Relaxed structures: In2GaPAs2

Biaxial strain was applied to In2GaPAs2 in the (100) plane. Positive strain is tensile. Indices refer to the conventional cell of the ordered crystal (Imm2). On the tetragonal axes of the simpler crystal in which P and As aren't told apart, (100) is of the type {100}. The atoms and the rest of the lattice relaxed, so that the only stress is the imposed one.

In2GaPAs2 (Imm2), relaxed in r2SCAN (VASP):
{"group": "Imm2", "cell": {"a": 4.149, "b": 4.166, "c": 17.752}, "sites": [["As", "2b", 0, 0.5, 0.0728], ["As", "2b", 0, 0.5, 0.7517], ["Ga", "2a", 0, 0, 0.9965], ["In", "2a", 0, 0, 0.3411], ["In", "2a", 0, 0, 0.6628], ["P", "2b", 0, 0.5, 0.4251]]}

In2GaPAs2 (Imm2), relaxed in vdW-DF-C09 (SIESTA):
{"group": "Imm2", "cell": {"a": 4.17, "b": 4.188, "c": 17.801}, "sites": [["As", "2b", 0, 0.5, 0.0731], ["As", "2b", 0, 0.5, 0.7517], ["Ga", "2a", 0, 0, 0.9966], ["In", "2a", 0, 0, 0.3409], ["In", "2a", 0, 0, 0.663], ["P", "2b", 0, 0.5, 0.4247]]}

In2GaPAs2 (Imm2), +0.5% biaxial strain in the (100) plane, relaxed in PBE (VASP):
{"group": "Imm2", "cell": {"a": 4.188, "b": 4.244, "c": 18.037}, "sites": [["As", "2b", 0, 0.5, 0.0727], ["As", "2b", 0, 0.5, 0.7516], ["Ga", "2a", 0, 0, 0.9964], ["In", "2a", 0, 0, 0.3415], ["In", "2a", 0, 0, 0.6632], ["P", "2b", 0, 0.5, 0.4246]]}

In2GaPAs2 (Imm2), +1% biaxial strain in the (100) plane, relaxed in PBE (VASP):
{"group": "Imm2", "cell": {"a": 4.176, "b": 4.265, "c": 18.126}, "sites": [["As", "2b", 0, 0.5, 0.0726], ["As", "2b", 0, 0.5, 0.7514], ["Ga", "2a", 0, 0, 0.9966], ["In", "2a", 0, 0, 0.3417], ["In", "2a", 0, 0, 0.6634], ["P", "2b", 0, 0.5, 0.4244]]}

In2GaPAs2 (Imm2), +1.5% biaxial strain in the (100) plane, relaxed in PBE (VASP):
{"group": "Imm2", "cell": {"a": 4.164, "b": 4.286, "c": 18.216}, "sites": [["As", "2b", 0, 0.5, 0.0725], ["As", "2b", 0, 0.5, 0.7512], ["Ga", "2a", 0, 0, 0.9967], ["In", "2a", 0, 0, 0.3418], ["In", "2a", 0, 0, 0.6636], ["P", "2b", 0, 0.5, 0.4242]]}

In2GaPAs2 (Imm2), +1.5% biaxial strain in the (100) plane, relaxed in r2SCAN (VASP):
{"group": "Imm2", "cell": {"a": 4.112, "b": 4.228, "c": 18.017}, "sites": [["As", "2b", 0, 0.5, 0.0724], ["As", "2b", 0, 0.5, 0.7511], ["Ga", "2a", 0, 0, 0.997], ["In", "2a", 0, 0, 0.3416], ["In", "2a", 0, 0, 0.6635], ["P", "2b", 0, 0.5, 0.4245]]}

In2GaPAs2 (Imm2), +1.5% biaxial strain in the (100) plane, relaxed in vdW-DF-C09 (SIESTA):
{"group": "Imm2", "cell": {"a": 4.129, "b": 4.251, "c": 18.068}, "sites": [["As", "2b", 0, 0.5, 0.0726], ["As", "2b", 0, 0.5, 0.751], ["Ga", "2a", 0, 0, 0.9971], ["In", "2a", 0, 0, 0.3415], ["In", "2a", 0, 0, 0.6637], ["P", "2b", 0, 0.5, 0.4241]]}

In2GaPAs2 (Imm2), +1.5% biaxial strain in the (100) plane, other dimensions held, relaxed in PBE (VASP):
{"group": "Imm2", "cell": {"a": 4.198, "b": 4.286, "c": 18.216}, "sites": [["As", "2b", 0, 0.5, 0.0727], ["As", "2b", 0, 0.5, 0.7514], ["Ga", "2a", 0, 0, 0.9966], ["In", "2a", 0, 0, 0.3416], ["In", "2a", 0, 0, 0.6634], ["P", "2b", 0, 0.5, 0.4243]]}
